Relaxed structures: CoAgAl2

The outermost plane of Al on both faces of a (110) film of CoAgAl2 was replaced by Ru, In or Sn. The film has 16 atoms in its cell. They relaxed, at the in-plane lattice that an earlier step gave it.

A (110) film of CoAgAl2, about 8 Å thick (on the ordered crystal's own axes), spin-polarized, relaxed in PBEsol (VASP):
16
Lattice="6.6841 0 0 0 4.037 0 0 0 19.051" pbc="T T F"
Al 1.348 0 6.423
Al 5.336 0 6.423
Ag 3.342 2.018 6.447
Co 0 2.018 6.636
Ag 3.342 0 8.508
Al 1.4 2.018 8.499
Al 5.284 2.018 8.499
Co 0 0 8.57
Co 0 2.018 10.481
Ag 3.342 2.018 10.543
Al 1.4 0 10.552
Al 5.284 0 10.552
Co 0 0 12.415
Ag 3.342 0 12.604
Al 1.348 2.018 12.628
Al 5.336 2.018 12.628

A (110) film of CoAgAl2, about 8 Å thick (on the ordered crystal's own axes), with Ru for the outermost Al, spin-polarized, relaxed in PBEsol (VASP):
16
Lattice="6.6841 0 0 0 4.037 0 0 0 19.2045" pbc="T T F"
Co 0 2.018 6.203
Ag 3.342 2.018 6.441
Ru 1.267 0 6.723
Ru 5.417 0 6.723
Al 1.422 2.018 8.297
Al 5.262 2.018 8.297
Ag 3.342 0 8.625
Co 0 0 8.925
Co 0 2.018 10.28
Ag 3.342 2.018 10.579
Al 1.422 0 10.908
Al 5.262 0 10.908
Ru 1.267 2.018 12.482
Ru 5.417 2.018 12.482
Ag 3.342 0 12.764
Co 0 0 13.001

A (110) film of CoAgAl2, about 8 Å thick (on the ordered crystal's own axes), with In for the outermost Al, relaxed in PBEsol (VASP):
16
Lattice="6.6841 0 0 0 4.037 0 0 0 19.2045" pbc="T T F"
In 1.48 0 6.146
In 5.204 0 6.146
Ag 3.342 2.018 6.537
Co 0 2.018 6.704
Co 0 0 8.627
Ag 3.342 0 8.615
Al 1.382 2.018 8.599
Al 5.302 2.018 8.599
Al 1.382 0 10.606
Al 5.302 0 10.606
Co 0 2.018 10.577
Ag 3.342 2.018 10.59
Co 0 0 12.501
Ag 3.342 0 12.668
In 1.48 2.018 13.059
In 5.204 2.018 13.059

A (110) film of CoAgAl2, about 8 Å thick (on the ordered crystal's own axes), with Sn for the outermost Al, relaxed in PBEsol (VASP):
16
Lattice="6.6841 0 0 0 4.037 0 0 0 19.2045" pbc="T T F"
Sn 1.465 0 6.14
Sn 5.219 0 6.14
Ag 3.342 2.018 6.586
Co 0 2.018 6.741
Co 0 0 8.586
Ag 3.342 0 8.616
Al 1.394 2.018 8.622
Al 5.29 2.018 8.622
Al 1.394 0 10.582
Al 5.29 0 10.582
Co 0 2.018 10.618
Ag 3.342 2.018 10.589
Co 0 0 12.464
Ag 3.342 0 12.619
Sn 1.465 2.018 13.064
Sn 5.219 2.018 13.064
